Relaxed structures: PbZnS2

In PbZnS2 at 1.5 GPa, every Zn atom was replaced by Be, Mg, Cd or Hg. Each began in the structure of PbZnS2, and the atoms and the lattice relaxed at 1.5 GPa within its symmetry.

PbZnS2 (R-3m), at 1.5 GPa, relaxed in vdW-DF (SIESTA):
{"group": "R-3m", "cell": {"a": 3.953, "c": 19.838}, "sites": [["Pb", "3b", 0, 0, 0.5], ["S", "6c", 0, 0, 0.2646], ["Zn", "3a", 0, 0, 0]]}

PbBeS2 (R-3m), at 1.5 GPa, relaxed in r2SCAN (VASP):
{"group": "R-3m", "cell": {"a": 3.62, "c": 19.443}, "sites": [["Be", "3a", 0, 0, 0], ["Pb", "3b", 0, 0, 0.5], ["S", "6c", 0, 0, 0.2718]]}

PbBeS2 (R-3m), at 1.5 GPa, relaxed in PBEsol (GPAW):
{"group": "R-3m", "cell": {"a": 3.557, "c": 19.388}, "sites": [["Be", "3a", 0, 0, 0], ["Pb", "3b", 0, 0, 0.5], ["S", "6c", 0, 0, 0.2727]]}

PbMgS2 (R-3m), at 1.5 GPa, relaxed in r2SCAN (VASP):
{"group": "R-3m", "cell": {"a": 3.89, "c": 19.71}, "sites": [["Mg", "3a", 0, 0, 0], ["Pb", "3b", 0, 0, 0.5], ["S", "6c", 0, 0, 0.2629]]}

PbMgS2 (R-3m), at 1.5 GPa, relaxed in PBEsol (GPAW):
{"group": "R-3m", "cell": {"a": 3.867, "c": 19.484}, "sites": [["Mg", "3a", 0, 0, 0], ["Pb", "3b", 0, 0, 0.5], ["S", "6c", 0, 0, 0.2625]]}

PbCdS2 (R-3m), at 1.5 GPa, relaxed in r2SCAN (VASP):
{"group": "R-3m", "cell": {"a": 4.011, "c": 19.687}, "sites": [["Cd", "3a", 0, 0, 0], ["Pb", "3b", 0, 0, 0.5], ["S", "6c", 0, 0, 0.2587]]}

PbCdS2 (R-3m), at 1.5 GPa, relaxed in PBEsol (GPAW):
{"group": "R-3m", "cell": {"a": 3.966, "c": 19.379}, "sites": [["Cd", "3a", 0, 0, 0], ["Pb", "3b", 0, 0, 0.5], ["S", "6c", 0, 0, 0.2591]]}

PbHgS2 (R-3m), at 1.5 GPa, relaxed in r2SCAN (VASP):
{"group": "R-3m", "cell": {"a": 4.064, "c": 19.477}, "sites": [["Hg", "3a", 0, 0, 0], ["Pb", "3b", 0, 0, 0.5], ["S", "6c", 0, 0, 0.2566]]}

PbHgS2 (R-3m), at 1.5 GPa, relaxed in PBEsol (GPAW):
{"group": "R-3m", "cell": {"a": 4.02, "c": 19.201}, "sites": [["Hg", "3a", 0, 0, 0], ["Pb", "3b", 0, 0, 0.5], ["S", "6c", 0, 0, 0.2569]]}

PbHgS2 (R-3m), at 1.5 GPa, relaxed in vdW-DF (SIESTA):
{"group": "R-3m", "cell": {"a": 4.158, "c": 20.06}, "sites": [["Hg", "3a", 0, 0, 0], ["Pb", "3b", 0, 0, 0.5], ["S", "6c", 0, 0, 0.2569]]}
